Computed properties of Mg9InSn2 (P4/mmm)

This crystal was derived from Mg9InGa2 (P4/mmm) by replacing Ga by Sn.

Structure relaxed by r2SCAN in the program VASP. Relaxed separately: PBEsol (VASP) and the machine-learned potential SevenNet-0.

Computing times, on virtual CPUs of a shared Intel Xeon server
Method | k-points | One run
r2SCAN (VASP) | 8×8×3 | not given
r2SCAN (GPAW) | 8×8×3 | 5.9 min on 8 CPUs
PBEsol (VASP) | 8×8×3 | not given
r2SCAN+rVV10 (VASP) | 8×8×3 | not given
HSE06 (VASP) | 8×8×4 | not given
SevenNet-0 | n/a | under 1 s on 1 CPU
One run is the wall time to compute the 12-atom cell from scratch, at fixed geometry with those k-points, plus any analysis of its bands, orbitals and charges, which differs between methods. HSE06 (VASP) takes its exact exchange from every second k-point along each axis.

The density of states is a broadened average over interpolated bands, and can be 20% or more from the value at the Fermi level itself.

The crystal is tetragonal (P4/mmm). Its primitive cell in POSCAR format:
Mg9InSn2
1.0
4.442 0 0
0 4.442 0
0 0 13.4067
Mg Sn In
9 2 1
Direct
0 0 0
0 0.5 0.5
0.5 0 0.5
0 0 0.3333
0 0 0.6667
0 0.5 0.1655
0 0.5 0.8345
0.5 0 0.1655
0.5 0 0.8345
0.5 0.5 0.3329
0.5 0.5 0.6671
0.5 0.5 0

Property | r2SCAN | PBEsol | SevenNet-0
Formation energy (eV/atom) | −0.131 | −0.146 | −0.102
Volume per atom (Å³) | 22.04 | 21.98 | 22.78
Bulk modulus (GPa) | n/a | 45 | 39
Density of states within 0.4 eV of E_F (states/eV per atom) | 0.36 | 0.39 | n/a
Shear modulus (GPa) | n/a | 20 | 7
Debye temperature from elasticity (K) | n/a | 282 | 169
Highest phonon at Γ (cm⁻¹) | n/a | 243 | 205

It has no band gap in r2SCAN. It has none in HSE06 either.

At 0 K, PBEsol finds no imaginary vibration at the zone centre.